Relaxed structures: TaWMoS6

Sheets with different numbers of (001) layers were taken from layered TaWMoS6, stacked as in the bulk. Indices refer to the conventional cell of the ordered crystal (Cm). Each sheet stands free in vacuum, and its atoms and in-plane lattice relaxed.

TaWMoS6 (Cm), relaxed in r2SCAN+D3(BJ):
{"group": "Cm", "cell": {"a": 16.796, "b": 3.233, "c": 6.338, "beta": 107.25}, "sites": [["Mo", "2a", 0.3349, 0, 0.0007], ["S", "2a", 0.025, 0.5, 0.7474], ["S", "2a", 0.0815, 0.5, 0.2538], ["S", "2a", 0.1956, 0, 0.7432], ["S", "2a", 0.2533, 0, 0.2578], ["S", "2a", 0.3604, 0.5, 0.7471], ["S", "2a", 0.4171, 0.5, 0.2542], ["Ta", "2a", 0.1684, 0.5, 0.0011], ["W", "2a", 0.4977, 0.5, 0.0007]]}

TaWMoS6 (Cm), relaxed in rVV10:
{"group": "Cm", "cell": {"a": 17.031, "b": 3.278, "c": 6.387, "beta": 107.39}, "sites": [["Mo", "2a", 0.3349, 0, 0.0007], ["S", "2a", 0.0247, 0.5, 0.7451], ["S", "2a", 0.0819, 0.5, 0.256], ["S", "2a", 0.1953, 0, 0.7411], ["S", "2a", 0.2535, 0, 0.2598], ["S", "2a", 0.3601, 0.5, 0.745], ["S", "2a", 0.4174, 0.5, 0.2563], ["Ta", "2a", 0.1684, 0.5, 0.0011], ["W", "2a", 0.4978, 0.5, 0.0008]]}

TaWMoS6 (Cm), relaxed in r2SCAN+rVV10:
{"group": "Cm", "cell": {"a": 16.815, "b": 3.237, "c": 6.373, "beta": 107.19}, "sites": [["Mo", "2a", 0.3349, 0, 0.0006], ["S", "2a", 0.0251, 0.5, 0.7486], ["S", "2a", 0.0814, 0.5, 0.2526], ["S", "2a", 0.1957, 0, 0.7444], ["S", "2a", 0.2532, 0, 0.2566], ["S", "2a", 0.3605, 0.5, 0.7482], ["S", "2a", 0.4171, 0.5, 0.253], ["Ta", "2a", 0.1684, 0.5, 0.0011], ["W", "2a", 0.4977, 0.5, 0.0007]]}

A sheet of TaWMoS6 (Cm), 1 layer, relaxed in r2SCAN+D3(BJ):
9
Lattice="8.5659 -0.0007 0 -0.6125 3.1815 0 0 0 16.1616" pbc="T T F"
S 1.838 0.354 6.546
S 7.384 1.421 6.549
S 4.245 2.467 6.525
W 0.039 0.008 8.082
Ta 5.477 1.054 8.082
Mo 2.422 2.116 8.082
S 1.838 0.354 9.618
S 7.384 1.421 9.615
S 4.245 2.467 9.639

A sheet of TaWMoS6 (Cm), 1 layer, relaxed in rVV10:
9
Lattice="8.6725 -0.0009 0 -0.6201 3.2213 0 0 0 16.1616" pbc="T T F"
S 1.861 0.358 6.523
S 7.474 1.439 6.525
S 4.299 2.498 6.503
W 0.039 0.008 8.082
Ta 5.546 1.068 8.082
Mo 2.453 2.143 8.082
S 1.861 0.358 9.641
S 7.474 1.439 9.639
S 4.299 2.498 9.661

A sheet of TaWMoS6 (Cm), 1 layer, relaxed in r2SCAN+rVV10:
9
Lattice="8.5645 -0.0007 0 -0.6124 3.181 0 0 0 16.1616" pbc="T T F"
S 1.838 0.354 6.544
S 7.383 1.421 6.548
S 4.245 2.467 6.524
W 0.04 0.008 8.082
Ta 5.476 1.054 8.082
Mo 2.422 2.116 8.082
S 1.838 0.354 9.619
S 7.383 1.421 9.616
S 4.245 2.467 9.64

A sheet of TaWMoS6 (Cm), 2 layers, relaxed in r2SCAN+D3(BJ):
18
Lattice="8.5594 -0.0004 0 -0.6119 3.1785 0 0 0 22.256" pbc="T T F"
S 4.241 2.465 6.536
S 1.837 0.354 6.56
S 7.378 1.42 6.562
W 0.039 0.008 8.101
Ta 5.474 1.054 8.098
Mo 2.421 2.114 8.1
S 1.837 0.354 9.632
S 7.375 1.42 9.628
S 4.243 2.465 9.651
S 3.687 0.71 12.626
S 0.665 1.776 12.63
S 6.095 2.821 12.608
W 1.888 0.364 14.158
Ta 7.324 1.41 14.163
Mo 4.271 2.47 14.158
S 3.687 0.71 15.697
S 0.67 1.777 15.696
S 6.091 2.821 15.722

A sheet of TaWMoS6 (Cm), 2 layers, relaxed in rVV10:
18
Lattice="8.6716 -0.0005 0 -0.6199 3.2204 0 0 0 22.256" pbc="T T F"
S 1.862 0.359 6.518
S 7.476 1.439 6.519
S 4.299 2.498 6.494
W 0.041 0.008 8.081
Ta 5.548 1.068 8.078
Mo 2.454 2.142 8.08
S 1.863 0.359 9.636
S 7.472 1.438 9.633
S 4.302 2.498 9.654
S 3.733 0.719 12.622
S 0.67 1.799 12.625
S 6.174 2.858 12.604
W 1.911 0.368 14.177
Ta 7.419 1.428 14.183
Mo 4.325 2.503 14.178
S 3.733 0.719 15.739
S 0.676 1.8 15.739
S 6.17 2.858 15.764

A sheet of TaWMoS6 (Cm), 2 layers, relaxed in r2SCAN+rVV10:
18
Lattice="8.5633 -0.0003 0 -0.6121 3.1798 0 0 0 22.256" pbc="T T F"
S 1.838 0.354 6.544
S 7.383 1.421 6.546
S 4.244 2.466 6.52
W 0.04 0.008 8.085
Ta 5.477 1.054 8.082
Mo 2.423 2.115 8.084
S 1.839 0.354 9.618
S 7.38 1.421 9.614
S 4.246 2.466 9.636
S 3.687 0.71 12.64
S 0.664 1.777 12.644
S 6.097 2.823 12.622
W 1.888 0.363 14.174
Ta 7.327 1.41 14.179
Mo 4.272 2.471 14.174
S 3.687 0.71 15.713
S 0.67 1.778 15.713
S 6.093 2.822 15.738
